InMgF3 (Pm-3m)

This crystal was built from InZnF3 (Pm-3m) by replacing Zn by Mg.

How was it computed?
Structure relaxed by HSE06 in the program VASP. Also run on that structure: G0W0@r2SCAN (VASP). Relaxed separately: r2SCAN (VASP) and the machine-learned potential PET-MAD-S 1.6.

Computing times, on virtual CPUs of a shared Intel Xeon server
Method | k-points | One run
HSE06 (VASP) | 5×5×5 | not given
r2SCAN (VASP) | 6×6×6 | not given
mBJ (VASP) | 6×6×6 | not given
TASK (GPAW) | 6×6×6 | 57 s on 2 CPUs
DD-r2SCANH (VASP) | 4×4×4 | not given
G0W0@r2SCAN (VASP) | 4×4×4 | not given
evGW@r2SCAN (VASP) | 2×2×2 | not given
G0W0+BSE (VASP) | 7×7×7 | not given
PET-MAD-S 1.6 | n/a | under 1 s on 1 CPU
One run is the wall time to compute the 5-atom cell from scratch, at fixed geometry with those k-points, plus any analysis of its bands, orbitals and charges, which differs between methods. One run of DD-r2SCANH (VASP) leaves out the run for its permittivity. Semilocal runs correct the energies, forces and stresses of HSE06 (VASP) for a coarse k-mesh, and a single run's time leaves them out. The time of a method with +BSE in its name includes its semilocal bands and screening, but not the run whose gap it borrows.

The G0W0@r2SCAN gap is rough, as its basis and k-mesh aren't fully converged.

Where are the atoms?
The crystal is cubic, Pm-3m (No. 221), with a = 4.096 Å. Its sites are F 3d (0, 0, 1/2); Mg 1a (0, 0, 0); In 1b (1/2, 1/2, 1/2). Mg has 6 F at 2.05 Å.

What is known of its stability?
At 0 K, PBEsol in the program Quantum ESPRESSO finds no imaginary vibration at the zone centre.

What does the calculation predict?
Property | Method and value
Band gap (eV) | HSE06 gives 3.75, G0W0@r2SCAN gives 5.16, r2SCAN gives 3.13
Formation energy (eV/atom) | HSE06 gives −2.825, r2SCAN gives −2.987, PET-MAD-S 1.6 gives −2.969
Volume per atom (Å³) | HSE06 gives 13.75, r2SCAN gives 13.40, PET-MAD-S 1.6 gives 13.58
Bulk modulus (GPa) | PET-MAD-S 1.6 gives 72
Harmonic-mean electron mass (m_e) | r2SCAN gives 0.404
Harmonic-mean hole mass (m_e) | r2SCAN gives 1.41
Shear modulus (GPa) | PET-MAD-S 1.6 gives 37
Debye temperature from elasticity (K) | PET-MAD-S 1.6 gives 386
Highest TO phonon at Γ (cm⁻¹) | PET-MAD-S 1.6 gives 378

In HSE06 the gap is indirect. evGW@r2SCAN tends to overestimate gaps. The self-consistent evGW@r2SCAN in the program VASP gives a band gap of 5.59 eV. Excitons were added by the Bethe-Salpeter equation (G0W0+BSE, in VASP), on r2SCAN bands moved rigidly to the gap of G0W0@r2SCAN. The equation's k-mesh and limited bands can put its refractive index 5% off, or 10% near the absorption edge. Too narrow a borrowed gap puts the excitons too low by as much, and an index too high. In G0W0+BSE, the mean refractive index at 589 nm is 1.93.